Magnetic moments of Tl2Mn4O9 (C2/m)

The starting structure is that of Tl2Ti4O9 (C2/m), with Ti replaced by Mn.

Method
VASP relaxed the atoms and the lattice in PBE+U, with PBE PAW potentials (O, Mn_pv, Tl_d), a 520 eV cutoff, Gaussian smearing of 0.05 eV, U = 3.9 eV on Mn d and 6×6×2 k-points along the computed cell's own vectors. r2SCAN was run once at that geometry, with no U, from the same starting spins. The spins are collinear and spin–orbit coupling is left out, so no moment has an orbital part. An atom's moment is the part within a sphere round it, so the atoms' moments needn't add up to the cell's. In a test, such moments on V to Ni lay typically 0.2 to 0.4 μB from measured ordered moments. In a test, a search of spin orders like the one below ended with antiparallel spins for three in four known antiferromagnets, and with parallel ones for seven in eight ferromagnets.

Computing times, on virtual CPUs of a shared Intel Xeon server
Method | k-points | Work | Runs | Total CPU time
PBE+U (VASP) | 6×6×2 | 1 cell of 30 atoms, relaxed | 8 | 21 h
r2SCAN (VASP) | 6×6×2 | 1 cell of 30 atoms, fixed geometry | 1 | 5.9 h
A total includes any relaxation, mostly from another method's geometry, and further runs for band edges, spin states, other properties or references, whose cells and meshes can differ.

In a metal, r2SCAN tends to overstate moments. The PBE+U formation energy is against the pure elements, each relaxed by the same method but with no U on Mn. It includes the fitted corrections of Wang et al. (2021) that the Materials Project uses: −0.687 eV for each O and −1.668 eV for each Mn. In a test on known compounds, such values lay typically 0.05 eV per atom from measured enthalpies, and over 0.18 in one case of ten. It doesn't show whether the crystal is stable against other compounds.

Structure
The crystal is monoclinic (C2/m). Its 30-atom cell in extended XYZ format, in Å:
30
Lattice="0 -3.9108 0 -9.6203 1.9554 0.5574 4.1423 0 -11.0317" pbc="T T T"
O -1.147 0 -8.571
O -4.331 -1.955 -1.903
O -1.131 -1.955 -6.794
O -4.347 0 -3.681
O 0.48 -1.955 -9.112
O -5.958 0 -1.362
O -2.73 0 -6.105
O -2.748 -1.955 -4.369
O 1.019 0 -7.102
O -6.497 -1.955 -3.372
O 2.669 0 -9.111
O -8.147 -1.955 -1.364
O -4.948 -1.955 -5.799
O -0.53 0 -4.675
O -3.295 -1.955 -8.212
O -2.183 0 -2.262
O -2.176 -1.955 -10.52
O -3.302 0 0.045
Mn -1.454 -1.955 -8.805
Mn -4.025 0 -1.669
Mn -0.743 0 -6.558
Mn -4.735 -1.955 -3.916
Mn 0.853 0 -9.043
Mn -6.331 -1.955 -1.431
Mn -3.122 -1.955 -6.366
Mn -2.356 0 -4.108
Tl -3.861 0 -10.187
Tl -1.617 -1.955 -0.287
Tl -6.609 0 -6.797
Tl 1.131 -1.955 -3.677

Spin moments in μB, in the same order of atoms:
PBE+U: −0.13 −0.13 −0.16 −0.16 −0.12 −0.12 −0.13 −0.13 −0.19 −0.19 −0.30 −0.30 −0.20 −0.20 −0.16 −0.16 −0.16 −0.16 3.47 3.47 3.50 3.50 3.31 3.31 3.54 3.54 −0.09 −0.09 −0.14 −0.14
r2SCAN: −0.05 −0.05 −0.07 −0.07 −0.02 −0.02 −0.05 −0.05 −0.05 −0.05 −0.16 −0.16 −0.07 −0.07 −0.03 −0.03 −0.01 −0.01 3.12 3.12 3.16 3.16 2.94 2.94 3.21 3.21 −0.06 −0.06 −0.11 −0.11

Results
Net spin moment of the 30-atom cell: PBE+U gives 24.21 μB, r2SCAN gives 24.00 μB
Formation energy: PBE+U gives −1.587 eV/atom
Volume: PBE+U gives 13.53 Å³ per atom

In PBE+U the state given has parallel spins, and no gap or one of under 0.1 eV. Its spins started with sizes of 5 μB on Mn. The crystal was first relaxed from a start with parallel spins, and two other patterns of signs were then tried at that geometry. The first state is the one given. The nearest other had antiparallel spins that don't cancel, with a net moment of 18.36 μB for this cell, and lay 26 meV per atom of Mn above it. An order that wasn't tried may lie lower. The relaxation kept the symmetry of the atoms and their starting spins. Any distortions of under 0.02 Å were then averaged out.